Relaxed structures: In3AlGa2P6

Biaxial strain was applied to In3AlGa2P6 in the (0001) plane. Positive strain is tensile. The atoms and the rest of the lattice relaxed, so that the only stress is the imposed one.

In3AlGa2P6 (P31m), relaxed in r2SCAN+D3(BJ):
{"group": "P31m", "cell": {"a": 6.903, "c": 6.594}, "sites": [["Al", "1a", 0, 0, 0.0026], ["Ga", "2b", "1/3", "2/3", 0.0029], ["In", "3c", 0, 0.3334, 0.5057], ["P", "1a", 0, 0, 0.3593], ["P", "2b", "1/3", "2/3", 0.3599], ["P", "3c", 0, 0.3336, 0.8918]]}

In3AlGa2P6 (P31m), -2% biaxial strain in the (0001) plane, relaxed in PBEsol:
{"group": "P31m", "cell": {"a": 6.774, "c": 6.659}, "sites": [["Al", "1a", 0, 0, 0.004], ["Ga", "2b", "1/3", "2/3", 0.0042], ["In", "3c", 0, 0.3336, 0.5089], ["P", "1a", 0, 0, 0.3573], ["P", "2b", "1/3", "2/3", 0.3573], ["P", "3c", 0, 0.3341, 0.8897]]}

In3AlGa2P6 (P31m), -1% biaxial strain in the (0001) plane, relaxed in PBEsol:
{"group": "P31m", "cell": {"a": 6.843, "c": 6.624}, "sites": [["Al", "1a", 0, 0, 0.0029], ["Ga", "2b", "1/3", "2/3", 0.0034], ["In", "3c", 0, 0.3335, 0.5072], ["P", "1a", 0, 0, 0.3587], ["P", "2b", "1/3", "2/3", 0.3589], ["P", "3c", 0, 0.3341, 0.8907]]}

In3AlGa2P6 (P31m), +1% biaxial strain in the (0001) plane, relaxed in PBEsol:
{"group": "P31m", "cell": {"a": 6.982, "c": 6.559}, "sites": [["Al", "1a", 0, 0, 0.0011], ["Ga", "2b", "1/3", "2/3", 0.002], ["In", "3c", 0, 0.3334, 0.5039], ["P", "1a", 0, 0, 0.3615], ["P", "2b", "1/3", "2/3", 0.362], ["P", "3c", 0, 0.334, 0.8925]]}

In3AlGa2P6 (P31m), +2% biaxial strain in the (0001) plane, relaxed in PBEsol:
{"group": "P31m", "cell": {"a": 7.051, "c": 6.529}, "sites": [["Al", "1a", 0, 0, 0.0003], ["Ga", "2b", "1/3", "2/3", 0.0013], ["In", "3c", 0, 0.3334, 0.5024], ["P", "1a", 0, 0, 0.3628], ["P", "2b", "1/3", "2/3", 0.3635], ["P", "3c", 0, 0.3339, 0.8933]]}

In3AlGa2P6 (P31m), +2% biaxial strain in the (0001) plane, relaxed in r2SCAN+D3(BJ):
{"group": "P31m", "cell": {"a": 7.041, "c": 6.535}, "sites": [["Al", "1a", 0, 0, 0.0011], ["Ga", "2b", "1/3", "2/3", 0.0018], ["In", "3c", 0, 0.3333, 0.5025], ["P", "1a", 0, 0, 0.362], ["P", "2b", "1/3", "2/3", 0.3629], ["P", "3c", 0, 0.3334, 0.8933]]}

In3AlGa2P6 (P31m), +2% biaxial strain in the (0001) plane, other dimensions held, relaxed in PBEsol:
{"group": "P31m", "cell": {"a": 7.051, "c": 6.589}, "sites": [["Al", "1a", 0, 0, 0.0013], ["Ga", "2b", "1/3", "2/3", 0.0021], ["In", "3c", 0, 0.3334, 0.503], ["P", "1a", 0, 0, 0.3622], ["P", "2b", "1/3", "2/3", 0.3628], ["P", "3c", 0, 0.3338, 0.8925]]}
